Relaxed structures: GaIn3AlN5

A uniaxial stress strained GaIn3AlN5 along [11-20]. Positive strain is tensile. Indices refer to the conventional cell of the ordered crystal (R3m). The atoms and the rest of the lattice relaxed, so that the only stress is the imposed one.

GaIn3AlN5 (R3m), relaxed in HSE06:
{"group": "R3m", "cell": {"a": 3.365, "c": 41.587}, "sites": [["Al", "3a", 0, 0, 0.9962], ["Ga", "3a", 0, 0, 0.6032], ["In", "3a", 0, 0, 0.2042], ["In", "3a", 0, 0, 0.395], ["In", "3a", 0, 0, 0.7997], ["N", "3a", 0, 0, 0.1528], ["N", "3a", 0, 0, 0.3426], ["N", "3a", 0, 0, 0.557], ["N", "3a", 0, 0, 0.7482], ["N", "3a", 0, 0, 0.9511]]}

GaIn3AlN5 (R3m), relaxed in r2SCAN+D4:
{"group": "R3m", "cell": {"a": 3.359, "c": 41.63}, "sites": [["Al", "3a", 0, 0, 0.9962], ["Ga", "3a", 0, 0, 0.6032], ["In", "3a", 0, 0, 0.2043], ["In", "3a", 0, 0, 0.3948], ["In", "3a", 0, 0, 0.7996], ["N", "3a", 0, 0, 0.1529], ["N", "3a", 0, 0, 0.3424], ["N", "3a", 0, 0, 0.5573], ["N", "3a", 0, 0, 0.7482], ["N", "3a", 0, 0, 0.9512]]}

GaIn3AlN5 (R3m), -0.75% uniaxial strain along [11-20], relaxed in HSE06:
{"group": "Cm", "cell": {"a": 5.847, "b": 3.34, "c": 14.025, "beta": 98.27}, "sites": [["Al", "2a", 0.496, 0.5, 0.9886], ["Ga", "2a", 0.103, 0.5, 0.8095], ["In", "2a", 0.2047, 0, 0.6125], ["In", "2a", 0.3002, 0.5, 0.3989], ["In", "2a", 0.3956, 0, 0.1849], ["N", "2a", 0.0566, 0.5, 0.6711], ["N", "2a", 0.1524, 0, 0.4584], ["N", "2a", 0.248, 0.5, 0.2448], ["N", "2a", 0.3426, 0, 0.028], ["N", "2a", 0.4509, 0.5, 0.8535]]}

GaIn3AlN5 (R3m), -0.75% uniaxial strain along [11-20], relaxed in PBEsol:
{"group": "Cm", "cell": {"a": 5.848, "b": 3.341, "c": 14.045, "beta": 98.27}, "sites": [["Al", "2a", 0.4962, 0.5, 0.9889], ["Ga", "2a", 0.1031, 0.5, 0.8097], ["In", "2a", 0.2047, 0, 0.6124], ["In", "2a", 0.3002, 0.5, 0.3987], ["In", "2a", 0.3954, 0, 0.1844], ["N", "2a", 0.0568, 0.5, 0.6716], ["N", "2a", 0.1525, 0, 0.4586], ["N", "2a", 0.2479, 0.5, 0.2448], ["N", "2a", 0.3423, 0, 0.0275], ["N", "2a", 0.4509, 0.5, 0.8534]]}

GaIn3AlN5 (R3m), -0.75% uniaxial strain along [11-20], relaxed in r2SCAN:
{"group": "Cm", "cell": {"a": 5.854, "b": 3.344, "c": 14.074, "beta": 98.26}, "sites": [["Al", "2a", 0.496, 0.5, 0.9884], ["Ga", "2a", 0.103, 0.5, 0.8096], ["In", "2a", 0.2048, 0, 0.6126], ["In", "2a", 0.3002, 0.5, 0.3987], ["In", "2a", 0.3955, 0, 0.1843], ["N", "2a", 0.0568, 0.5, 0.6719], ["N", "2a", 0.1525, 0, 0.4588], ["N", "2a", 0.248, 0.5, 0.2448], ["N", "2a", 0.3423, 0, 0.0273], ["N", "2a", 0.4509, 0.5, 0.8536]]}

GaIn3AlN5 (R3m), -0.75% uniaxial strain along [11-20], relaxed in r2SCAN+D4:
{"group": "Cm", "cell": {"a": 5.836, "b": 3.334, "c": 14.039, "beta": 98.26}, "sites": [["Al", "2a", 0.496, 0.5, 0.9884], ["Ga", "2a", 0.1031, 0.5, 0.8097], ["In", "2a", 0.2048, 0, 0.6126], ["In", "2a", 0.3001, 0.5, 0.3987], ["In", "2a", 0.3954, 0, 0.1842], ["N", "2a", 0.0569, 0.5, 0.672], ["N", "2a", 0.1526, 0, 0.4589], ["N", "2a", 0.248, 0.5, 0.2448], ["N", "2a", 0.3423, 0, 0.0272], ["N", "2a", 0.4509, 0.5, 0.8536]]}

GaIn3AlN5 (R3m), -1.5% uniaxial strain along [11-20], relaxed in HSE06:
{"group": "Cm", "cell": {"a": 5.864, "b": 3.315, "c": 14.051, "beta": 98.56}, "sites": [["Al", "2a", 0.4959, 0.5, 0.9885], ["Ga", "2a", 0.1029, 0.5, 0.8094], ["In", "2a", 0.2052, 0, 0.6123], ["In", "2a", 0.3007, 0.5, 0.3987], ["In", "2a", 0.3962, 0, 0.1847], ["N", "2a", 0.0562, 0.5, 0.6713], ["N", "2a", 0.1521, 0, 0.4585], ["N", "2a", 0.2477, 0.5, 0.2449], ["N", "2a", 0.3425, 0, 0.028], ["N", "2a", 0.4507, 0.5, 0.8536]]}

GaIn3AlN5 (R3m), -1.5% uniaxial strain along [11-20], relaxed in PBEsol:
{"group": "Cm", "cell": {"a": 5.866, "b": 3.315, "c": 14.073, "beta": 98.56}, "sites": [["Al", "2a", 0.4961, 0.5, 0.9889], ["Ga", "2a", 0.1031, 0.5, 0.8096], ["In", "2a", 0.2053, 0, 0.6123], ["In", "2a", 0.3007, 0.5, 0.3985], ["In", "2a", 0.396, 0, 0.1842], ["N", "2a", 0.0564, 0.5, 0.6718], ["N", "2a", 0.1521, 0, 0.4588], ["N", "2a", 0.2476, 0.5, 0.2449], ["N", "2a", 0.3421, 0, 0.0275], ["N", "2a", 0.4506, 0.5, 0.8535]]}

GaIn3AlN5 (R3m), -1.5% uniaxial strain along [11-20], relaxed in r2SCAN:
{"group": "Cm", "cell": {"a": 5.871, "b": 3.319, "c": 14.101, "beta": 98.54}, "sites": [["Al", "2a", 0.4958, 0.5, 0.9883], ["Ga", "2a", 0.1029, 0.5, 0.8095], ["In", "2a", 0.2053, 0, 0.6125], ["In", "2a", 0.3007, 0.5, 0.3986], ["In", "2a", 0.3961, 0, 0.1841], ["N", "2a", 0.0564, 0.5, 0.6721], ["N", "2a", 0.1522, 0, 0.4589], ["N", "2a", 0.2477, 0.5, 0.2449], ["N", "2a", 0.3422, 0, 0.0273], ["N", "2a", 0.4507, 0.5, 0.8537]]}

GaIn3AlN5 (R3m), -1.5% uniaxial strain along [11-20], relaxed in r2SCAN+D4:
{"group": "Cm", "cell": {"a": 5.854, "b": 3.309, "c": 14.066, "beta": 98.55}, "sites": [["Al", "2a", 0.4958, 0.5, 0.9883], ["Ga", "2a", 0.103, 0.5, 0.8096], ["In", "2a", 0.2053, 0, 0.6125], ["In", "2a", 0.3007, 0.5, 0.3985], ["In", "2a", 0.396, 0, 0.184], ["N", "2a", 0.0565, 0.5, 0.6722], ["N", "2a", 0.1522, 0, 0.459], ["N", "2a", 0.2477, 0.5, 0.2449], ["N", "2a", 0.3421, 0, 0.0272], ["N", "2a", 0.4507, 0.5, 0.8537]]}

GaIn3AlN5 (R3m), -2.25% uniaxial strain along [11-20], relaxed in HSE06:
{"group": "Cm", "cell": {"a": 5.881, "b": 3.29, "c": 14.077, "beta": 98.83}, "sites": [["Al", "2a", 0.4957, 0.5, 0.9885], ["Ga", "2a", 0.1029, 0.5, 0.8094], ["In", "2a", 0.2057, 0, 0.6122], ["In", "2a", 0.3013, 0.5, 0.3986], ["In", "2a", 0.3967, 0, 0.1845], ["N", "2a", 0.0558, 0.5, 0.6715], ["N", "2a", 0.1517, 0, 0.4587], ["N", "2a", 0.2474, 0.5, 0.245], ["N", "2a", 0.3423, 0, 0.0281], ["N", "2a", 0.4504, 0.5, 0.8537]]}

GaIn3AlN5 (R3m), -2.25% uniaxial strain along [11-20], relaxed in PBEsol:
{"group": "Cm", "cell": {"a": 5.883, "b": 3.29, "c": 14.1, "beta": 98.84}, "sites": [["Al", "2a", 0.4959, 0.5, 0.9888], ["Ga", "2a", 0.1031, 0.5, 0.8096], ["In", "2a", 0.2059, 0, 0.6122], ["In", "2a", 0.3012, 0.5, 0.3983], ["In", "2a", 0.3965, 0, 0.184], ["N", "2a", 0.0561, 0.5, 0.6719], ["N", "2a", 0.1518, 0, 0.4589], ["N", "2a", 0.2472, 0.5, 0.245], ["N", "2a", 0.3418, 0, 0.0276], ["N", "2a", 0.4504, 0.5, 0.8537]]}

GaIn3AlN5 (R3m), -2.25% uniaxial strain along [11-20], relaxed in r2SCAN:
{"group": "Cm", "cell": {"a": 5.889, "b": 3.294, "c": 14.127, "beta": 98.82}, "sites": [["Al", "2a", 0.4956, 0.5, 0.9883], ["Ga", "2a", 0.1028, 0.5, 0.8095], ["In", "2a", 0.2058, 0, 0.6124], ["In", "2a", 0.3013, 0.5, 0.3984], ["In", "2a", 0.3966, 0, 0.1839], ["N", "2a", 0.0561, 0.5, 0.6723], ["N", "2a", 0.1519, 0, 0.4591], ["N", "2a", 0.2475, 0.5, 0.245], ["N", "2a", 0.3421, 0, 0.0273], ["N", "2a", 0.4504, 0.5, 0.8539]]}

GaIn3AlN5 (R3m), -2.25% uniaxial strain along [11-20], relaxed in r2SCAN+D4:
{"group": "Cm", "cell": {"a": 5.871, "b": 3.284, "c": 14.092, "beta": 98.84}, "sites": [["Al", "2a", 0.4957, 0.5, 0.9883], ["Ga", "2a", 0.1029, 0.5, 0.8096], ["In", "2a", 0.2058, 0, 0.6124], ["In", "2a", 0.3012, 0.5, 0.3983], ["In", "2a", 0.3965, 0, 0.1838], ["N", "2a", 0.0561, 0.5, 0.6724], ["N", "2a", 0.1519, 0, 0.4592], ["N", "2a", 0.2474, 0.5, 0.245], ["N", "2a", 0.342, 0, 0.0273], ["N", "2a", 0.4504, 0.5, 0.8538]]}

GaIn3AlN5 (R3m), -2.25% uniaxial strain along [11-20], other dimensions held, relaxed in HSE06:
{"group": "Cm", "cell": {"a": 5.829, "b": 3.29, "c": 13.998, "beta": 97.98}, "sites": [["Al", "2a", 0.0057, 0, 0.0115], ["Ga", "2a", 0.3964, 0, 0.1904], ["In", "2a", 0.1043, 0.5, 0.8158], ["In", "2a", 0.198, 0, 0.6016], ["In", "2a", 0.2919, 0.5, 0.3879], ["N", "2a", 0.0495, 0, 0.1462], ["N", "2a", 0.1598, 0.5, 0.972], ["N", "2a", 0.2541, 0, 0.755], ["N", "2a", 0.348, 0.5, 0.5412], ["N", "2a", 0.4423, 0, 0.3283]]}

GaIn3AlN5 (R3m), -2.25% uniaxial strain along [11-20], other dimensions held, relaxed in PBEsol:
{"group": "Cm", "cell": {"a": 5.83, "b": 3.29, "c": 14.018, "beta": 97.97}, "sites": [["Al", "2a", 0.0055, 0, 0.0112], ["Ga", "2a", 0.3961, 0, 0.1902], ["In", "2a", 0.1047, 0.5, 0.8163], ["In", "2a", 0.198, 0, 0.6018], ["In", "2a", 0.2916, 0.5, 0.3879], ["N", "2a", 0.0495, 0, 0.1463], ["N", "2a", 0.1603, 0.5, 0.9725], ["N", "2a", 0.2544, 0, 0.755], ["N", "2a", 0.348, 0.5, 0.541], ["N", "2a", 0.4419, 0, 0.3278]]}

GaIn3AlN5 (R3m), -2.25% uniaxial strain along [11-20], other dimensions held, relaxed in r2SCAN:
{"group": "Cm", "cell": {"a": 5.836, "b": 3.294, "c": 14.047, "beta": 97.96}, "sites": [["Al", "2a", 0.0058, 0, 0.0117], ["Ga", "2a", 0.3963, 0, 0.1903], ["In", "2a", 0.1047, 0.5, 0.8164], ["In", "2a", 0.198, 0, 0.6018], ["In", "2a", 0.2916, 0.5, 0.3877], ["N", "2a", 0.0494, 0, 0.1461], ["N", "2a", 0.1601, 0.5, 0.9728], ["N", "2a", 0.2544, 0, 0.755], ["N", "2a", 0.3479, 0.5, 0.5408], ["N", "2a", 0.4418, 0, 0.3275]]}

GaIn3AlN5 (R3m), -2.25% uniaxial strain along [11-20], other dimensions held, relaxed in r2SCAN+D4:
{"group": "Cm", "cell": {"a": 5.818, "b": 3.284, "c": 14.011, "beta": 97.96}, "sites": [["Al", "2a", 0.0058, 0, 0.0117], ["Ga", "2a", 0.3961, 0, 0.1902], ["In", "2a", 0.1049, 0.5, 0.8165], ["In", "2a", 0.198, 0, 0.6018], ["In", "2a", 0.2914, 0.5, 0.3877], ["N", "2a", 0.0494, 0, 0.1461], ["N", "2a", 0.1603, 0.5, 0.9728], ["N", "2a", 0.2545, 0, 0.755], ["N", "2a", 0.3479, 0.5, 0.5407], ["N", "2a", 0.4416, 0, 0.3274]]}
